Computed properties of Mg4Sn3GeAs8 (P1)

Mg4Sn3GeAs8 was derived from MgGeN2 (Pna21) by replacing 75% of the Ge by Sn in an ordered pattern, then replacing N by As.

Method
Our DFT code relaxed the cell in HSE06, with our DFT code's soft PAW datasets, plane waves to 420 eV, Gaussian smearing of 0.02 eV. A copy was also relaxed with r2SCAN (our DFT code) and the machine-learned potential PET-OMAD-S.

Computing times, on virtual CPUs of a shared Intel Xeon server
Method | k-points | One run
HSE06 (our DFT code) | 4×4×4 | 4.2 min on 8 CPUs
r2SCAN (our DFT code) | 4×4×4 | 2.8 min on 4 CPUs
PET-OMAD-S | n/a | under 1 s on 1 CPU
One run is the wall time to compute the 16-atom cell from scratch, at fixed geometry with those k-points, plus any analysis of its bands, orbitals and charges, which differs between methods.

Properties
Method | Band gap (eV) | Formation energy (eV/atom) | Volume per atom (Å³) | Bulk modulus (GPa)
HSE06 | 1.36 | −0.380 | 26.96 | n/a
r2SCAN | 1.09 | −0.398 | 26.93 | n/a
PET-OMAD-S | n/a | −0.257 | 26.86 | 49

In HSE06 the gap is direct. Local-orbital LDA in the program SIESTA disagrees on the band gap, giving 0.49 eV. PBEsol in our DFT code disagrees on the band gap, giving 0.59 eV. The hybrid DD-PBE0 in our DFT code has no result, as it needs a permittivity, and no sound one was reached.

Stability
At 0 K, PBEsol in our DFT code finds no imaginary vibration at the zone centre.

Structure
The crystal is triclinic (P1). Its primitive cell in extended XYZ format, in Å:
16
Lattice="7.2876 -0.0033 0.0023 -0.0043 8.5431 -0.0057 0.0022 -0.0043 6.9282" pbc="T T T"
As 0.502 5.34 2.669
As 6.725 3.174 6.137
As 3.097 1.086 5.96
As 4.135 7.574 2.681
As 0.787 1.047 2.676
As 6.654 7.493 6.135
As 3.023 5.337 6.138
As 4.222 3.079 2.691
Mg 0.697 1.06 0.043
Mg 6.632 7.529 3.511
Mg 2.986 5.316 3.503
Mg 4.268 3.191 0.053
Sn 0.559 5.352 0.058
Sn 6.72 3.128 3.523
Sn 4.189 7.512 0.049
Ge 3.088 1.069 3.51